Trigonal LiSbBr4 from first principles

This crystal was derived from LiBiBr4 (R-3m; itself made from PbI2 by substitution) by replacing Bi by Sb.

Method
We optimised the atoms and lattice with plane-wave PBE+D3(BJ) in VASP, keeping the symmetry. For comparison we relaxed it with the machine-learned potential PET-MAD-S 1.6+D3(BJ) and rVV10 (Quantum ESPRESSO).

Computing times, on virtual CPUs of a shared server
Method | k-points | One run
PBE+D3(BJ) (VASP) | 7×7×7 | not given
rVV10 (Quantum ESPRESSO) | 7×7×7 | 79 s on 6 CPUs
PET-MAD-S 1.6+D3(BJ) | n/a | under 1 s on 1 CPU
One run is the wall time to compute the 6-atom cell from scratch, at fixed geometry with those k-points, plus any analysis of its bands, orbitals and charges, which differs between methods.

The formation energy's elemental references include the Br2 molecule.

Structure
data_LiSbBr4
_symmetry_space_group_name_H-M 'R-3m'
_symmetry_Int_Tables_number 166
_cell_length_a 4.103
_cell_length_b 4.103
_cell_length_c 32.584
_cell_angle_alpha 90
_cell_angle_beta 90
_cell_angle_gamma 120
loop_
_atom_site_label
_atom_site_fract_x
_atom_site_fract_y
_atom_site_fract_z
Li1 0 0 0
Br1 0 0 0.1154
Br2 0 0 0.2895
Sb1 0 0 0.5

Li has 6 Br at 2.77 Å; Sb has 6 Br at 2.90 Å.

Properties
Formation energy (eV/atom): PBE+D3(BJ) gives −0.849, PET-MAD-S 1.6+D3(BJ) gives −0.874
Volume per atom (Å³): PBE+D3(BJ) gives 26.39, PET-MAD-S 1.6+D3(BJ) gives 26.44, rVV10 gives 27.71
Bulk modulus (GPa): PET-MAD-S 1.6+D3(BJ) gives 33
Highest TO phonon at Γ (cm⁻¹): PBE+D3(BJ) gives 233, PET-MAD-S 1.6+D3(BJ) gives 241

It has no band gap in PBE+D3(BJ).

Stability
At 0 K, PBE+D3(BJ) finds a vibration that is very soft or unstable, though local-orbital vdW-DF-C09 in the program SIESTA finds no imaginary vibration at the zone centre.